Magnetic moments of Na3MnNi2O6 (C2/m)

The starting structure is that of Na3SbFe2O6 (C2/m), with Sb replaced by Mn, and Fe replaced by Ni.

Method
VASP relaxed the atoms and the lattice in PBE+U, with PBE PAW potentials (O, Na_pv, Mn_pv, Ni_pv), a 520 eV cutoff, Gaussian smearing of 0.05 eV, U = 3.9 eV on Mn d, U = 6.2 eV on Ni d and 5×4×3 k-points along the computed cell's own vectors. r2SCAN was run once at that geometry, with no U, from the same starting spins. The spins are collinear and spin–orbit coupling is left out, so no moment has an orbital part. An atom's moment is the part within a sphere round it, so the atoms' moments needn't add up to the cell's. In a test, such moments on V to Ni lay typically 0.2 to 0.4 μB from measured ordered moments. In a test, a search of spin orders like the one below ended with antiparallel spins for three in four known antiferromagnets, and with parallel ones for seven in eight ferromagnets.

Computing times, on virtual CPUs of a shared server
Method | k-points | Work | Runs | Total CPU time
PBE+U (VASP) | 5×4×3 | 1 cell of 24 atoms, relaxed | 23 | 11 h
r2SCAN (VASP) | 5×4×3 | 1 cell of 24 atoms, fixed geometry | 1 | 80 min
A total includes any relaxation, mostly from another method's geometry, and further runs for band edges, spin states, other properties or references, whose cells and meshes can differ.

The PBE+U formation energy is against the pure elements, each relaxed by the same method but with no U on Mn or Ni. It includes the fitted corrections of Wang et al. (2021) that the Materials Project uses: −0.687 eV for each O, −1.668 eV for each Mn and −2.541 eV for each Ni. In a test on known compounds, such values lay typically 0.05 eV per atom from measured enthalpies, and over 0.18 in one case of ten. It doesn't show whether the crystal is stable against other compounds.

Structure
The crystal is monoclinic (C2/m). Its 24-atom cell in extended XYZ format, in Å:
24
Lattice="-2.6279 4.4651 0.0115 -3.4751 0 -5.3214 -4.4086 -4.4651 5.3559" pbc="T T T"
O -3.427 3.05 -1.052
O -5.303 3.05 -4.246
O -7.084 -3.05 1.098
O -5.208 -3.05 4.292
O -6.928 0 1.074
O -3.584 0 -1.028
O -6.055 -1.415 -1.041
O -4.456 -1.415 1.087
O -4.456 1.415 1.087
O -6.055 1.415 -1.041
O -1.672 0 1.051
O -8.839 0 -1.005
Na -1.738 0 -2.661
Na -6.146 -1.517 2.695
Na -4.365 1.517 -2.649
Na -3.518 0 2.684
Na -6.993 2.948 -2.638
Na -3.518 -2.948 2.684
Mn 0 0 0
Mn -5.256 0 0.023
Ni -5.256 -2.974 0.023
Ni -7.884 -1.491 0.035
Ni -2.628 1.491 0.012
Ni -5.256 2.974 0.023

Spin moments in μB, in the same order of atoms:
PBE+U: 0.07 0.01 0.07 0.01 0.04 0.04 −0.07 −0.01 −0.07 −0.01 −0.04 −0.04 0.00 0.00 0.00 0.00 0.00 0.00 3.13 −3.13 1.63 −1.63 −1.63 1.63
r2SCAN: 0.08 −0.04 0.08 −0.04 0.01 0.01 −0.08 0.04 −0.08 0.04 −0.01 −0.01 0.00 0.00 0.00 0.00 0.00 0.00 2.92 −2.92 1.37 −1.37 −1.37 1.37

Results
Net spin moment of the 24-atom cell: PBE+U gives 0.00 μB, r2SCAN gives 0.00 μB
Formation energy: PBE+U gives −1.638 eV/atom
Volume: PBE+U gives 10.44 Å³ per atom

In PBE+U the state given has antiparallel spins that cancel, and a gap at the computed k-points. Its spins started with sizes of 5 μB on Mn and 3 μB on Ni. The cell was doubled to hold this order. The crystal was first relaxed from a start with parallel spins, and two other patterns of signs were then tried at that geometry. The lower lay 6 meV per atom of Mn or Ni below the first state, so it was relaxed in its turn and is the one given. The first had parallel spins, with a net moment of 12.00 μB for this cell. So small a difference leaves the true order open. The relaxation kept the symmetry of the atoms and their starting spins. Any distortions of under 0.02 Å were then averaged out.